Relaxed structures: Ta2Sn2S7Se

One point defect at a time was put into Ta2Sn2S7Se: S-on-Sn antisite (site 2 of 2); Ta-on-Sn antisite (site 2 of 2). The perfect cell has 48 atoms. Its lattice was held, and the atoms relaxed.

A neutral S-on-Sn antisite (site 2 of 2) in Ta2Sn2S7Se (P3m1), 48-atom cell, relaxed in r2SCAN+D3(BJ):
{"group": "P3m1", "cell": {"a": 7.06, "c": 23.923}, "sites": [["S", "1a", 0, 0, 0.7453], ["S", "1b", "1/3", "2/3", 0.0624], ["S", "1b", "1/3", "2/3", 0.3178], ["S", "1b", "1/3", "2/3", 0.5606], ["S", "1b", "1/3", "2/3", 0.8079], ["S", "1c", "2/3", "1/3", 0.4395], ["S", "1c", "2/3", "1/3", 0.683], ["S", "1c", "2/3", "1/3", 0.936], ["S", "3d", 0.1598, 0.3196, 0.6841], ["S", "3d", 0.1667, 0.3333, 0.9363], ["S", "3d", 0.1668, 0.3336, 0.4395], ["S", "3d", 0.3203, 0.1601, 0.8069], ["S", "3d", 0.3333, 0.1666, 0.5602], ["S", "3d", 0.3333, 0.1667, 0.3178], ["S", "3d", 0.3336, 0.1668, 0.0624], ["Se", "1c", "2/3", "1/3", 0.1901], ["Se", "3d", 0.1667, 0.3333, 0.1901], ["Sn", "1a", 0, 0, 0.9992], ["Sn", "3d", 0.0001, 0.5001, 0.9992], ["Sn", "3d", 0.5001, 0.0002, 0.7455], ["Ta", "1a", 0, 0, 0.2582], ["Ta", "1a", 0, 0, 0.4998], ["Ta", "3d", 0.5, 0, 0.2582], ["Ta", "3d", 0.5002, 0.0003, 0.5]]}

A neutral S-on-Sn antisite (site 2 of 2) in Ta2Sn2S7Se (P3m1), 48-atom cell, relaxed in rVV10:
{"group": "P3m1", "cell": {"a": 7.185, "c": 23.775}, "sites": [["S", "1a", 0, 0, 0.7459], ["S", "1b", "1/3", "2/3", 0.0642], ["S", "1b", "1/3", "2/3", 0.3184], ["S", "1b", "1/3", "2/3", 0.5617], ["S", "1b", "1/3", "2/3", 0.8101], ["S", "1c", "2/3", "1/3", 0.4387], ["S", "1c", "2/3", "1/3", 0.6817], ["S", "1c", "2/3", "1/3", 0.934], ["S", "3d", 0.1601, 0.3203, 0.6826], ["S", "3d", 0.1666, 0.3332, 0.9344], ["S", "3d", 0.1668, 0.3337, 0.4389], ["S", "3d", 0.3204, 0.1602, 0.8092], ["S", "3d", 0.3332, 0.1666, 0.5613], ["S", "3d", 0.3334, 0.1667, 0.3184], ["S", "3d", 0.3335, 0.1668, 0.064], ["Se", "1c", "2/3", "1/3", 0.1882], ["Se", "3d", 0.1666, 0.3333, 0.1882], ["Sn", "1a", 0, 0, 0.999], ["Sn", "3d", 0.0001, 0.5, 0.7458], ["Sn", "3d", 0.0002, 0.5001, 0.9989], ["Ta", "1a", 0, 0, 0.258], ["Ta", "1a", 0, 0, 0.4999], ["Ta", "3d", 0, 0.5, 0.258], ["Ta", "3d", 0.5004, 0.0008, 0.5003]]}

A neutral Ta-on-Sn antisite (site 2 of 2) in Ta2Sn2S7Se (P3m1), 48-atom cell, relaxed in r2SCAN+D3(BJ):
{"group": "P3m1", "cell": {"a": 7.06, "c": 23.923}, "sites": [["S", "1a", 0, 0, 0.439], ["S", "1a", 0, 0, 0.6823], ["S", "1a", 0, 0, 0.9364], ["S", "1c", "2/3", "1/3", 0.0624], ["S", "1c", "2/3", "1/3", 0.3176], ["S", "1c", "2/3", "1/3", 0.5598], ["S", "1c", "2/3", "1/3", 0.809], ["S", "3d", 0.0001, 0.5, 0.4391], ["S", "3d", 0.0002, 0.5001, 0.9364], ["S", "3d", 0.0149, 0.5075, 0.6843], ["S", "3d", 0.1666, 0.3332, 0.0625], ["S", "3d", 0.1666, 0.3332, 0.5599], ["S", "3d", 0.1667, 0.3334, 0.3176], ["S", "3d", 0.172, 0.344, 0.8079], ["Se", "1a", 0, 0, 0.1899], ["Se", "3d", 0.5, 0, 0.1899], ["Sn", "1b", "1/3", "2/3", 0.9994], ["Sn", "3d", 0.3332, 0.1666, 0.9992], ["Sn", "3d", 0.3343, 0.1672, 0.7452], ["Ta", "1b", "1/3", "2/3", 0.258], ["Ta", "1b", "1/3", "2/3", 0.4996], ["Ta", "1b", "1/3", "2/3", 0.7482], ["Ta", "3d", 0.3332, 0.1666, 0.4995], ["Ta", "3d", 0.3333, "1/6", 0.258]]}

A neutral Ta-on-Sn antisite (site 2 of 2) in Ta2Sn2S7Se (P3m1), 48-atom cell, relaxed in rVV10:
{"group": "P3m1", "cell": {"a": 7.185, "c": 23.775}, "sites": [["S", "1b", "1/3", "2/3", 0.0642], ["S", "1b", "1/3", "2/3", 0.3181], ["S", "1b", "1/3", "2/3", 0.561], ["S", "1b", "1/3", "2/3", 0.8106], ["S", "1c", "2/3", "1/3", 0.4383], ["S", "1c", "2/3", "1/3", 0.6797], ["S", "1c", "2/3", "1/3", 0.9346], ["S", "3d", 0.1544, 0.3087, 0.6838], ["S", "3d", 0.1667, 0.3334, 0.4383], ["S", "3d", 0.1667, 0.3334, 0.9346], ["S", "3d", 0.3251, 0.1625, 0.8104], ["S", "3d", 0.3333, 0.1666, 0.3181], ["S", "3d", 0.3334, 0.1667, 0.5607], ["S", "3d", 0.3338, 0.1669, 0.0643], ["Se", "1c", "2/3", "1/3", 0.188], ["Se", "3d", 0.1667, 0.3334, 0.188], ["Sn", "1a", 0, 0, 0.9993], ["Sn", "3d", 0.0042, 0.5021, 0.7432], ["Sn", "3d", 0.5001, 0.0001, 0.9991], ["Ta", "1a", 0, 0, 0.2577], ["Ta", "1a", 0, 0, 0.4996], ["Ta", "1a", 0, 0, 0.7555], ["Ta", "3d", 0.0001, 0.5, 0.4997], ["Ta", "3d", 0.5, 0.0001, 0.2577]]}
